Relaxed structures: Nb2AuC

In Nb2AuC, one Au atom in 7 was replaced by Cu or Cd. All runs used one cell of 28 atoms, in which the atoms and the lattice relaxed.

Nb2AuC (R-3m), relaxed in r2SCAN+D3(BJ)-ATM:
{"group": "R-3m", "cell": {"a": 3.155, "c": 20.742}, "sites": [["Au", "3a", 0, 0, 0], ["C", "3b", 0, 0, 0.5], ["Nb", "6c", 0, 0, 0.2236]]}

Nb2AuC (R-3m), relaxed in HSE06:
{"group": "R-3m", "cell": {"a": 3.144, "c": 20.838}, "sites": [["Au", "3a", 0, 0, 0], ["C", "3b", 0, 0, 0.5], ["Nb", "6c", 0, 0, 0.2228]]}

Nb2AuC (R-3m), relaxed in HSEsol:
{"group": "R-3m", "cell": {"a": 3.123, "c": 20.69}, "sites": [["Au", "3a", 0, 0, 0], ["C", "3b", 0, 0, 0.5], ["Nb", "6c", 0, 0, 0.2232]]}

Cu substituting for Au in Nb2AuC (R-3m), 1 in 7, relaxed in r2SCAN:
{"group": "R-3", "cell": {"a": 8.349, "c": 20.743}, "sites": [["Au", "18f", 0.0558, 0.8048, 0.6667], ["C", "3b", 0, 0, 0.5], ["C", "18f", 0.0469, 0.8085, 0.1678], ["Cu", "3a", 0, 0, 0], ["Nb", "6c", 0, 0, 0.2247], ["Nb", "18f", 0.0469, 0.8122, 0.8903], ["Nb", "18f", 0.047, 0.8091, 0.4429]]}

Cu substituting for Au in Nb2AuC (R-3m), 1 in 7, relaxed in PBEsol:
{"group": "R-3", "cell": {"a": 8.273, "c": 20.629}, "sites": [["Au", "18f", 0.0545, 0.2484, 0.6667], ["C", "3b", 0, 0, 0.5], ["C", "18f", 0.0468, 0.2383, 0.1675], ["Cu", "3a", 0, 0, 0], ["Nb", "6c", 0, 0, 0.2246], ["Nb", "18f", 0.0469, 0.2353, 0.8906], ["Nb", "18f", 0.0473, 0.2381, 0.4428]]}

Cu substituting for Au in Nb2AuC (R-3m), 1 in 7, relaxed in r2SCAN+D3(BJ)-ATM:
{"group": "R-3", "cell": {"a": 8.324, "c": 20.688}, "sites": [["Au", "18f", 0.0555, 0.805, 0.6667], ["C", "3b", 0, 0, 0.5], ["C", "18f", 0.0468, 0.8084, 0.1678], ["Cu", "3a", 0, 0, 0], ["Nb", "6c", 0, 0, 0.2249], ["Nb", "18f", 0.0469, 0.8123, 0.8905], ["Nb", "18f", 0.0471, 0.8091, 0.4428]]}

Cu substituting for Au in Nb2AuC (R-3m), 1 in 7, relaxed in HSE06:
{"group": "R-3", "cell": {"a": 8.296, "c": 20.798}, "sites": [["Au", "18f", 0.054, 0.8064, 0.6667], ["C", "3b", 0, 0, 0.5], ["C", "18f", 0.0468, 0.8085, 0.1675], ["Cu", "3a", 0, 0, 0], ["Nb", "6c", 0, 0, 0.2238], ["Nb", "18f", 0.047, 0.8117, 0.8898], ["Nb", "18f", 0.0471, 0.809, 0.4436]]}

Cu substituting for Au in Nb2AuC (R-3m), 1 in 7, relaxed in HSEsol:
{"group": "R-3", "cell": {"a": 8.242, "c": 20.638}, "sites": [["Au", "18f", 0.0535, 0.247, 0.6667], ["C", "3b", 0, 0, 0.5], ["C", "18f", 0.0467, 0.2382, 0.1675], ["Cu", "3a", 0, 0, 0], ["Nb", "6c", 0, 0, 0.224], ["Nb", "18f", 0.0469, 0.2353, 0.8902], ["Nb", "18f", 0.0471, 0.2382, 0.4433]]}

Cd substituting for Au in Nb2AuC (R-3m), 1 in 7, relaxed in r2SCAN:
{"group": "R-3", "cell": {"a": 8.362, "c": 20.97}, "sites": [["Au", "18f", 0.05, 0.8126, 0.6665], ["C", "3b", 0, 0, 0.5], ["C", "18f", 0.0485, 0.8107, 0.1668], ["Cd", "3a", 0, 0, 0], ["Nb", "6c", 0, 0, 0.2235], ["Nb", "18f", 0.0462, 0.8085, 0.4431], ["Nb", "18f", 0.0476, 0.8076, 0.889]]}

Cd substituting for Au in Nb2AuC (R-3m), 1 in 7, relaxed in PBEsol:
{"group": "R-3", "cell": {"a": 8.286, "c": 20.846}, "sites": [["Au", "18f", 0.0482, 0.8121, 0.6666], ["C", "3b", 0, 0, 0.5], ["C", "18f", 0.0485, 0.8107, 0.1667], ["Cd", "3a", 0, 0, 0], ["Nb", "6c", 0, 0, 0.2234], ["Nb", "18f", 0.0465, 0.8087, 0.443], ["Nb", "18f", 0.0479, 0.8076, 0.8894]]}

Cd substituting for Au in Nb2AuC (R-3m), 1 in 7, relaxed in r2SCAN+D3(BJ)-ATM:
{"group": "R-3", "cell": {"a": 8.337, "c": 20.914}, "sites": [["Au", "18f", 0.0499, 0.2374, 0.6665], ["C", "3b", 0, 0, 0.5], ["C", "18f", 0.0485, 0.2379, 0.1668], ["Cd", "3a", 0, 0, 0], ["Nb", "6c", 0, 0, 0.2236], ["Nb", "18f", 0.0462, 0.2377, 0.4429], ["Nb", "18f", 0.0476, 0.24, 0.8892]]}

Cd substituting for Au in Nb2AuC (R-3m), 1 in 7, relaxed in HSE06:
{"group": "R-3", "cell": {"a": 8.308, "c": 21.012}, "sites": [["Au", "18f", 0.049, 0.2361, 0.6665], ["C", "3b", 0, 0, 0.5], ["C", "18f", 0.0485, 0.2378, 0.1668], ["Cd", "3a", 0, 0, 0], ["Nb", "6c", 0, 0, 0.2229], ["Nb", "18f", 0.0464, 0.2377, 0.4437], ["Nb", "18f", 0.0476, 0.2399, 0.8884]]}

Cd substituting for Au in Nb2AuC (R-3m), 1 in 7, relaxed in HSEsol:
{"group": "R-3", "cell": {"a": 8.255, "c": 20.849}, "sites": [["Au", "18f", 0.0491, 0.8132, 0.6665], ["C", "3b", 0, 0, 0.5], ["C", "18f", 0.0484, 0.8106, 0.1668], ["Cd", "3a", 0, 0, 0], ["Nb", "6c", 0, 0, 0.2232], ["Nb", "18f", 0.0464, 0.8086, 0.4433], ["Nb", "18f", 0.0476, 0.8077, 0.8888]]}
